Relaxed structures: Sc3GaN4

Hydrostatic pressure was applied to Sc3GaN4. The atoms and the lattice relaxed at each pressure.

Sc3GaN4 (I4/mmm), relaxed in r2SCAN (VASP):
{"group": "I4/mmm", "cell": {"a": 4.471, "c": 8.845}, "sites": [["Ga", "2b", 0, 0, 0.5], ["N", "4c", 0, 0.5, 0], ["N", "4e", 0, 0, 0.2534], ["Sc", "2a", 0, 0, 0], ["Sc", "4d", 0, 0.5, 0.25]]}

Sc3GaN4 (I4/mmm), at 2.5 GPa, relaxed in r2SCAN (VASP):
{"group": "I4/mmm", "cell": {"a": 4.453, "c": 8.812}, "sites": [["Ga", "2b", 0, 0, 0.5], ["N", "4c", 0, 0.5, 0], ["N", "4e", 0, 0, 0.2535], ["Sc", "2a", 0, 0, 0], ["Sc", "4d", 0, 0.5, 0.25]]}

Sc3GaN4 (I4/mmm), at 2.5 GPa, relaxed in PBEsol (Quantum ESPRESSO):
{"group": "I4/mmm", "cell": {"a": 4.415, "c": 8.759}, "sites": [["Ga", "2b", 0, 0, 0.5], ["N", "4c", 0, 0.5, 0], ["N", "4e", 0, 0, 0.2517], ["Sc", "2a", 0, 0, 0], ["Sc", "4d", 0, 0.5, 0.25]]}

Sc3GaN4 (I4/mmm), at 5 GPa, relaxed in r2SCAN (VASP):
{"group": "I4/mmm", "cell": {"a": 4.436, "c": 8.782}, "sites": [["Ga", "2b", 0, 0, 0.5], ["N", "4c", 0, 0.5, 0], ["N", "4e", 0, 0, 0.2536], ["Sc", "2a", 0, 0, 0], ["Sc", "4d", 0, 0.5, 0.25]]}

Sc3GaN4 (I4/mmm), at 5 GPa, relaxed in PBEsol (Quantum ESPRESSO):
{"group": "I4/mmm", "cell": {"a": 4.399, "c": 8.728}, "sites": [["Ga", "2b", 0, 0, 0.5], ["N", "4c", 0, 0.5, 0], ["N", "4e", 0, 0, 0.2517], ["Sc", "2a", 0, 0, 0], ["Sc", "4d", 0, 0.5, 0.25]]}

Sc3GaN4 (I4/mmm), at 7.5 GPa, relaxed in r2SCAN (VASP):
{"group": "I4/mmm", "cell": {"a": 4.42, "c": 8.753}, "sites": [["Ga", "2b", 0, 0, 0.5], ["N", "4c", 0, 0.5, 0], ["N", "4e", 0, 0, 0.2536], ["Sc", "2a", 0, 0, 0], ["Sc", "4d", 0, 0.5, 0.25]]}

Sc3GaN4 (I4/mmm), at 7.5 GPa, relaxed in PBEsol (Quantum ESPRESSO):
{"group": "I4/mmm", "cell": {"a": 4.383, "c": 8.699}, "sites": [["Ga", "2b", 0, 0, 0.5], ["N", "4c", 0, 0.5, 0], ["N", "4e", 0, 0, 0.2518], ["Sc", "2a", 0, 0, 0], ["Sc", "4d", 0, 0.5, 0.25]]}

Sc3GaN4 (I4/mmm), at 10 GPa, relaxed in r2SCAN (VASP):
{"group": "I4/mmm", "cell": {"a": 4.405, "c": 8.725}, "sites": [["Ga", "2b", 0, 0, 0.5], ["N", "4c", 0, 0.5, 0], ["N", "4e", 0, 0, 0.2537], ["Sc", "2a", 0, 0, 0], ["Sc", "4d", 0, 0.5, 0.25]]}

Sc3GaN4 (I4/mmm), at 10 GPa, relaxed in PBEsol (Quantum ESPRESSO):
{"group": "I4/mmm", "cell": {"a": 4.368, "c": 8.67}, "sites": [["Ga", "2b", 0, 0, 0.5], ["N", "4c", 0, 0.5, 0], ["N", "4e", 0, 0, 0.2519], ["Sc", "2a", 0, 0, 0], ["Sc", "4d", 0, 0.5, 0.25]]}
